Relaxed structures: BaMgCu2Si2

The amount of Zn in BaMgCu2Si2 was varied, by putting it in place of one Cu atom in cells of 54, 24 and 12 atoms. In each cell the atoms and the lattice relaxed.

BaMgCu2Si2 (P-3m1), relaxed in PBEsol (our DFT code):
{"group": "P-3m1", "cell": {"a": 4.164, "c": 7.6}, "sites": [["Ba", "1a", 0, 0, 0], ["Cu", "2d", "1/3", "2/3", 0.3445], ["Mg", "1b", 0, 0, 0.5], ["Si", "2d", "1/3", "2/3", 0.6947]]}

BaMgCu2Si2 (P-3m1), relaxed in optB88-vdW (VASP):
{"group": "P-3m1", "cell": {"a": 4.204, "c": 7.748}, "sites": [["Ba", "1a", 0, 0, 0], ["Cu", "2d", "1/3", "2/3", 0.3417], ["Mg", "1b", 0, 0, 0.5], ["Si", "2d", "1/3", "2/3", 0.6979]]}

BaMgCu2Si2 (P-3m1), relaxed in HSE06 (our DFT code):
{"group": "P-3m1", "cell": {"a": 4.225, "c": 7.673}, "sites": [["Ba", "1a", 0, 0, 0], ["Cu", "2d", "1/3", "2/3", 0.3469], ["Mg", "1b", 0, 0, 0.5], ["Si", "2d", "1/3", "2/3", 0.6933]]}

Zn substituting for Cu in BaMgCu2Si2 (P-3m1), 5.56% Zn, relaxed in r2SCAN (our DFT code):
{"group": "R3m", "cell": {"a": 12.578, "c": 23.173}, "sites": [["Ba", "9b", 0.2208, 0.1104, 0.1112], ["Ba", "9b", 0.2209, 0.4419, 0.4448], ["Ba", "9b", 0.2222, 0.1111, 0.4446], ["Cu", "3a", 0, 0, 0.3278], ["Cu", "3a", 0, 0, 0.9944], ["Cu", "9b", 0.1109, 0.5554, 0.2278], ["Cu", "9b", 0.1111, 0.2221, 0.8937], ["Cu", "9b", 0.1111, 0.5555, 0.894], ["Cu", "18c", 0.0001, 0.333, 0.3277], ["Mg", "9b", 0.2215, 0.1107, 0.9437], ["Mg", "9b", 0.2217, 0.1108, 0.6103], ["Mg", "9b", 0.222, 0.444, 0.9443], ["Si", "3a", 0, 0, 0.2149], ["Si", "3a", 0, 0, 0.5449], ["Si", "3a", 0, 0, 0.8794], ["Si", "9b", 0.1055, 0.5528, 0.3434], ["Si", "9b", 0.1111, 0.2221, 0.3411], ["Si", "9b", 0.1111, 0.2222, 0.0077], ["Si", "18c", 0.0005, 0.3337, 0.8805], ["Zn", "3a", 0, 0, 0.6699]]}

Zn substituting for Cu in BaMgCu2Si2 (P-3m1), 5.56% Zn, relaxed in PBEsol (our DFT code):
{"group": "R3m", "cell": {"a": 12.503, "c": 22.827}, "sites": [["Ba", "9b", 0.2207, 0.1104, 0.1112], ["Ba", "9b", 0.2207, 0.4415, 0.4448], ["Ba", "9b", 0.2222, 0.4444, 0.1112], ["Cu", "3a", 0, 0, 0.3287], ["Cu", "3a", 0, 0, 0.9955], ["Cu", "9b", 0.1109, 0.5555, 0.893], ["Cu", "9b", 0.111, 0.5555, 0.2267], ["Cu", "9b", 0.1111, 0.2221, 0.8925], ["Cu", "18c", 0, 0.333, 0.3287], ["Mg", "9b", 0.221, 0.1105, 0.6106], ["Mg", "9b", 0.2213, 0.1106, 0.9436], ["Mg", "9b", 0.222, 0.444, 0.9443], ["Si", "3a", 0, 0, 0.2139], ["Si", "3a", 0, 0, 0.5438], ["Si", "3a", 0, 0, 0.8781], ["Si", "9b", 0.1052, 0.5526, 0.3442], ["Si", "9b", 0.111, 0.2221, 0.3419], ["Si", "9b", 0.1111, 0.2222, 0.0087], ["Si", "18c", 0, 0.3329, 0.2129], ["Zn", "3a", 0, 0, 0.6724]]}

Zn substituting for Cu in BaMgCu2Si2 (P-3m1), 5.56% Zn, relaxed in HSE06 (our DFT code):
{"group": "R3m", "cell": {"a": 12.677, "c": 23.094}, "sites": [["Ba", "9b", 0.2208, 0.1104, 0.4444], ["Ba", "9b", 0.2209, 0.4418, 0.7781], ["Ba", "9b", 0.222, 0.111, 0.7781], ["Cu", "3a", 0, 0, 0.3276], ["Cu", "3a", 0, 0, 0.6616], ["Cu", "9b", 0.1108, 0.5554, 0.5611], ["Cu", "9b", 0.111, 0.222, 0.2267], ["Cu", "9b", 0.1111, 0.2222, 0.5604], ["Cu", "18c", 0.0002, 0.3331, 0.6613], ["Mg", "9b", 0.2217, 0.1109, 0.277], ["Mg", "9b", 0.2219, 0.111, 0.9435], ["Mg", "9b", 0.222, 0.4439, 0.2777], ["Si", "3a", 0, 0, 0.2118], ["Si", "3a", 0, 0, 0.548], ["Si", "3a", 0, 0, 0.8774], ["Si", "9b", 0.1058, 0.5529, 0.678], ["Si", "9b", 0.111, 0.222, 0.6749], ["Si", "9b", 0.111, 0.5555, 0.0082], ["Si", "18c", 0.0006, 0.3339, 0.2131], ["Zn", "3a", 0, 0, 0.003]]}

Zn substituting for Cu in BaMgCu2Si2 (P-3m1), 12.5% Zn, relaxed in r2SCAN (our DFT code):
{"group": "P3m1", "cell": {"a": 8.379, "c": 7.774}, "sites": [["Ba", "1c", "2/3", "1/3", 0.9971], ["Ba", "3d", 0.1685, 0.3371, 0.9991], ["Cu", "1b", "1/3", "2/3", 0.6482], ["Cu", "3d", 0.0009, 0.5004, 0.3521], ["Cu", "3d", 0.3327, 0.1664, 0.654], ["Mg", "1c", "2/3", "1/3", 0.5042], ["Mg", "3d", 0.1645, 0.329, 0.5034], ["Si", "1a", 0, 0, 0.7066], ["Si", "1b", "1/3", "2/3", 0.3145], ["Si", "3d", 0, 0.5, 0.6918], ["Si", "3d", 0.3409, 0.1705, 0.3029], ["Zn", "1a", 0, 0, 0.32]]}

Zn substituting for Cu in BaMgCu2Si2 (P-3m1), 12.5% Zn, relaxed in PBEsol (our DFT code):
{"group": "P3m1", "cell": {"a": 8.331, "c": 7.656}, "sites": [["Ba", "1c", "2/3", "1/3", 0.9969], ["Ba", "3d", 0.1687, 0.3375, 0.9995], ["Cu", "1b", "1/3", "2/3", 0.6511], ["Cu", "3d", 0.001, 0.5005, 0.3493], ["Cu", "3d", 0.3326, 0.1663, 0.6571], ["Mg", "1c", "2/3", "1/3", 0.5048], ["Mg", "3d", 0.1644, 0.3288, 0.5029], ["Si", "1a", 0, 0, 0.7087], ["Si", "1b", "1/3", "2/3", 0.3107], ["Si", "3d", 0.0003, 0.5001, 0.6946], ["Si", "3d", 0.3417, 0.1708, 0.301], ["Zn", "1a", 0, 0, 0.3144]]}

Zn substituting for Cu in BaMgCu2Si2 (P-3m1), 12.5% Zn, relaxed in HSE06 (our DFT code):
{"group": "P3m1", "cell": {"a": 8.446, "c": 7.745}, "sites": [["Ba", "1c", "2/3", "1/3", 0.0028], ["Ba", "3d", 0.1683, 0.3366, 0.0009], ["Cu", "1b", "1/3", "2/3", 0.3504], ["Cu", "3d", 0.0009, 0.5004, 0.6483], ["Cu", "3d", 0.3329, 0.1664, 0.346], ["Mg", "1c", "2/3", "1/3", 0.4962], ["Mg", "3d", 0.1647, 0.3293, 0.496], ["Si", "1a", 0, 0, 0.2917], ["Si", "1b", "1/3", "2/3", 0.6863], ["Si", "3d", 0, 0.5, 0.3062], ["Si", "3d", 0.3406, 0.1703, 0.7003], ["Zn", "1a", 0, 0, 0.6795]]}

Zn substituting for Cu in BaMgCu2Si2 (P-3m1), 25% Zn, relaxed in r2SCAN (our DFT code):
12
Lattice="4.1987 0 0 -2.0994 3.6362 0 0 0 15.6717" pbc="T T T"
Si 2.099 1.212 2.239
Zn 0 2.424 2.627
Mg 0 0 4.032
Cu 2.099 1.212 5.229
Si 0 2.424 5.546
Ba 0 0 7.862
Si 2.099 1.212 10.286
Cu 0 2.424 10.572
Mg 0 0 11.743
Cu 2.099 1.212 12.912
Si 0 2.424 13.204
Ba 0 0 15.613

Zn substituting for Cu in BaMgCu2Si2 (P-3m1), 25% Zn, relaxed in PBEsol (our DFT code):
12
Lattice="4.1781 0 0 -2.089 3.6183 0 0 0 15.3784" pbc="T T T"
Si 2.089 1.206 2.205
Zn 0 2.412 2.54
Mg 0 0 3.954
Cu 2.089 1.206 5.121
Si 0 2.412 5.457
Ba 0 0 7.713
Si 2.089 1.206 10.069
Cu 0 2.412 10.353
Mg 0 0 11.528
Cu 2.089 1.206 12.701
Si 0 2.412 12.991
Ba 0 0 15.328

Zn substituting for Cu in BaMgCu2Si2 (P-3m1), 25% Zn, relaxed in optB88-vdW (VASP):
12
Lattice="4.2227 0 0 -2.1113 3.657 0 0 0 15.6834" pbc="T T T"
Si 2.111 1.219 2.197
Zn 0 2.438 2.602
Mg 0 0 4.04
Cu 2.111 1.219 5.284
Si 0 2.438 5.578
Ba 0 0 7.87
Si 2.111 1.219 10.249
Cu 0 2.438 10.541
Mg 0 0 11.751
Cu 2.111 1.219 12.954
Si 0 2.438 13.256
Ba 0 0 15.621

Zn substituting for Cu in BaMgCu2Si2 (P-3m1), 25% Zn, relaxed in HSE06 (our DFT code):
12
Lattice="4.2327 0 0 -2.1163 3.6656 0 0 0 15.6224" pbc="T T T"
Si 2.116 1.222 2.198
Zn 0 2.444 2.634
Mg 0 0 4.027
Cu 2.116 1.222 5.204
Si 0 2.444 5.547
Ba 0 0 7.828
Si 2.116 1.222 10.244
Cu 0 2.444 10.527
Mg 0 0 11.707
Cu 2.116 1.222 12.882
Si 0 2.444 13.171
Ba 0 0 15.578
